Hexagonal MgGeN2 from first principles

This crystal was built from CoCN2 (P63/mmc) by replacing C by Ge, then replacing Co by Fe, then replacing Fe by Mg.

r2SCAN: meta-GGA DFT (our DFT code), gave the structure
HSE06: hybrid DFT (our DFT code), relaxed for itself
PBEsol: plane-wave DFT (our DFT code), relaxed for itself
PBEsol+SOC: plane-wave DFT (VASP), at the r2SCAN geometry

Computing times, on virtual CPUs of a shared AMD EPYC server
Method | k-points | One run
r2SCAN (our DFT code) | 15×15×3 | 32 s on 1 CPU
PBEsol (our DFT code) | 15×15×3 | 21 s on 1 CPU
PBEsol+SOC (VASP) | 15×15×3 | not given
OFR2 (VASP) | 15×15×3 | not given
SCAN (VASP) | 15×15×3 | not given
HSE06 (our DFT code) | 14×14×3 | 24 s on 8 CPUs
One run is the wall time to compute the 8-atom cell from scratch, at fixed geometry with those k-points, plus any analysis of its bands, orbitals and charges, which differs between methods.

The cell's proportions changed by 30% as it relaxed. A machine-learned potential finds that this structure, once disturbed, distorts and gains at least 447 meV per atom.

The crystal is hexagonal, P63/mmc (No. 194), with a = 3.420 Å, c = 10.992 Å. Its sites are Ge 2c (1/3, 2/3, 1/4); N 4f (1/3, 2/3, 0.0970); Mg 2a (0, 0, 0). Mg has 6 N at 2.24 Å.

Property | r2SCAN | HSE06 | PBEsol | PBEsol+SOC
Band gap (eV) | 0.72 | 1.33 | 0.28 | 0.30
Formation energy (eV/atom) | 0.037 | 0.212 | 0.072 | n/a
Volume per atom (Å³) | 13.92 | 13.95 | 13.78 | n/a
Harmonic-mean electron mass (m_e) | 0.215 | 0.223 | n/a | 0.178
Harmonic-mean hole mass (m_e) | 1.08 | 1.02 | n/a | 1.27
Highest TO phonon at Γ (cm⁻¹) | 1034 | 1055 | 1004 | n/a

In r2SCAN the gap is direct; the valence edge is mainly N p; the conduction edge is mainly N p, N s, Ge s and Mg s. Local-orbital LDA in the program CP2K disagrees on the formation energy, giving −0.109 eV/atom.

A sample of this composition has been made, with a cell that fits Pna21 (quoted by Råsander et al., 2017).

At 0 K, r2SCAN finds it unstable, with imaginary vibration at the zone centre (down to 79i cm⁻¹). In r2SCAN it is unstable against its elements.